Relaxed structures: BN

Shear strain was applied to BN between [110] and [001]. The strain is the decrease of the right angle between them, in hundredths of a radian. Only the atoms relaxed in the strained cells.

BN (F-43m), relaxed in revTPSS (VASP):
{"group": "F-43m", "cell": {"a": 3.619}, "sites": [["B", "4a", 0, 0, 0], ["N", "4d", 0.25, 0.25, 0.75]]}

BN (F-43m), +1.2% shear strain between [110] and [001], relaxed in HSE06 (VASP):
{"group": "Cm", "cell": {"a": 4.382, "b": 2.544, "c": 2.544, "beta": 124.81}, "sites": [["B", "2a", 0.5, 0.5, 0.0002], ["N", "2a", 0.25, 0, 0.7498]]}

BN (F-43m), +1.2% shear strain between [110] and [001], relaxed in PBEsol (VASP):
{"group": "Cm", "cell": {"a": 4.394, "b": 2.551, "c": 2.551, "beta": 124.81}, "sites": [["B", "2a", 0.5, 0.5, 0.0002], ["N", "2a", 0.25, 0, 0.7498]]}

BN (F-43m), +1.2% shear strain between [110] and [001], relaxed in r2SCAN (VASP):
{"group": "Cm", "cell": {"a": 4.4, "b": 2.555, "c": 2.555, "beta": 124.81}, "sites": [["B", "2a", 0.5, 0.5, 0.0001], ["N", "2a", 0.25, 0, 0.7499]]}

BN (F-43m), +2.4% shear strain between [110] and [001], relaxed in HSE06 (VASP):
{"group": "Cm", "cell": {"a": 4.357, "b": 2.544, "c": 2.544, "beta": 124.35}, "sites": [["B", "2a", 0.4999, 0.5, 0.0003], ["N", "2a", 0.2501, 0, 0.7497]]}

BN (F-43m), +2.4% shear strain between [110] and [001], relaxed in PBEsol (VASP):
{"group": "Cm", "cell": {"a": 4.369, "b": 2.551, "c": 2.551, "beta": 124.35}, "sites": [["B", "2a", 0.4999, 0.5, 0.0004], ["N", "2a", 0.2501, 0, 0.7496]]}

BN (F-43m), +2.4% shear strain between [110] and [001], relaxed in r2SCAN (VASP):
{"group": "Cm", "cell": {"a": 4.375, "b": 2.555, "c": 2.555, "beta": 124.35}, "sites": [["B", "2a", 0.4999, 0.5, 0.0001], ["N", "2a", 0.2501, 0, 0.7499]]}

BN (F-43m), +3.6% shear strain between [110] and [001], relaxed in HSE06 (VASP):
{"group": "Cm", "cell": {"a": 4.332, "b": 2.544, "c": 2.545, "beta": 123.88}, "sites": [["B", "2a", 0.4998, 0.5, 0.0004], ["N", "2a", 0.2502, 0, 0.7496]]}

BN (F-43m), +3.6% shear strain between [110] and [001], relaxed in PBEsol (VASP):
{"group": "Cm", "cell": {"a": 4.344, "b": 2.551, "c": 2.551, "beta": 123.88}, "sites": [["B", "2a", 0.4998, 0.5, 0.0005], ["N", "2a", 0.2502, 0, 0.7495]]}

BN (F-43m), +3.6% shear strain between [110] and [001], relaxed in r2SCAN (VASP):
{"group": "Cm", "cell": {"a": 4.35, "b": 2.555, "c": 2.555, "beta": 123.88}, "sites": [["B", "2a", 0.4998, 0.5, 0], ["N", "2a", 0.2502, 0, 0.75]]}

BN (F-43m), +3.6% shear strain between [110] and [001], relaxed in revTPSS (VASP):
{"group": "Cm", "cell": {"a": 4.358, "b": 2.559, "c": 2.56, "beta": 123.88}, "sites": [["B", "2a", 0.0002, 0, 0.9996], ["N", "2a", 0.2498, 0.5, 0.2504]]}
